Crystal record: La5N4P (C2/m)

The starting structure is that of LaN (Fm-3m), with 1/5 of the N replaced by P in one ordered arrangement.

How was it computed?
VASP relaxed the cell in PBEsol, with PBE PAW potentials (N, P, La), a 520 eV cutoff, Gaussian smearing of 0.1 eV. A copy was also relaxed with the machine-learned potential PET-MAD-S 1.6.

Computing times, on virtual CPUs of a shared server
Method | k-points | One run
PBEsol (VASP) | 9×9×9 | 3.7 min on 16 CPUs
PET-MAD-S 1.6 | n/a | 1.9 s on 1 CPU
One run is the wall time to compute the 10-atom cell from scratch, at fixed geometry with those k-points, plus any analysis of its bands, orbitals and charges, which differs between methods.

A machine-learned potential finds that this structure, once disturbed, distorts and gains at least 23 meV per atom. The density of states is a broadened average over interpolated bands, and can be 20% or more from the value at the Fermi level itself. The formation energy's elemental references include orthorhombic P.

What does the calculation predict?
Property | Method and value
Formation energy (eV/atom) | PBEsol gives −1.364, PET-MAD-S 1.6 gives −1.595
Volume per atom (Å³) | PBEsol gives 19.90, PET-MAD-S 1.6 gives 19.65
Bulk modulus (GPa) | PET-MAD-S 1.6 gives 95
Density of states at E_F (states/eV per atom) | PBEsol gives 0.11

It has no band gap in PBEsol, and the states at the Fermi level are mainly La d and P p.

What is known of its stability?
At 0 K, PET-MAD-S 1.6 finds no imaginary vibration in a supercell of 40 atoms.

Where are the atoms?
The crystal is monoclinic (C2/m). Its primitive cell in fractional coordinates:
a, b, c = 3.774, 6.533, 8.792 Å; α, β, γ = 76.13°, 102.4°, 106.79°
N 0.3958 0.1951 0.5965
N 0.6042 0.8049 0.4035
N 0.1804 0.5905 0.7702
N 0.8196 0.4095 0.2298
P 0 0 0
La 0.2059 0.0946 0.3173
La 0.7941 0.9054 0.6827
La 0.3938 0.6579 0.1297
La 0 0.5 0.5
La 0.6062 0.3421 0.8703